Relaxed structures: Nb5Fe

In Nb5Fe, a fraction x of the Fe atoms was replaced by Co. Every composition used one cell of 12 atoms with 2 of these sites, and the atoms and the lattice relaxed.

Nb10FeCo (I4/mmm), spin-polarized, relaxed in PBEsol (VASP):
{"group": "I4/mmm", "cell": {"a": 4.525, "c": 19.017}, "sites": [["Co", "2b", 0, 0, 0.5], ["Fe", "2a", 0, 0, 0], ["Nb", "4d", 0, 0.5, 0.25], ["Nb", "4e", 0, 0, 0.1632], ["Nb", "4e", 0, 0, 0.3363], ["Nb", "8g", 0, 0.5, 0.076]]}

Nb5Co (P4/mmm), relaxed in r2SCAN (VASP):
{"group": "P4/mmm", "cell": {"a": 3.238, "c": 9.531}, "sites": [["Co", "1d", 0.5, 0.5, 0.5], ["Nb", "1a", 0, 0, 0], ["Nb", "2g", 0, 0, 0.3482], ["Nb", "2h", 0.5, 0.5, 0.174]]}

Nb5Co (P4/mmm), relaxed in PBEsol (VASP):
{"group": "P4/mmm", "cell": {"a": 3.213, "c": 9.429}, "sites": [["Co", "1d", 0.5, 0.5, 0.5], ["Nb", "1a", 0, 0, 0], ["Nb", "2g", 0, 0, 0.3482], ["Nb", "2h", 0.5, 0.5, 0.174]]}
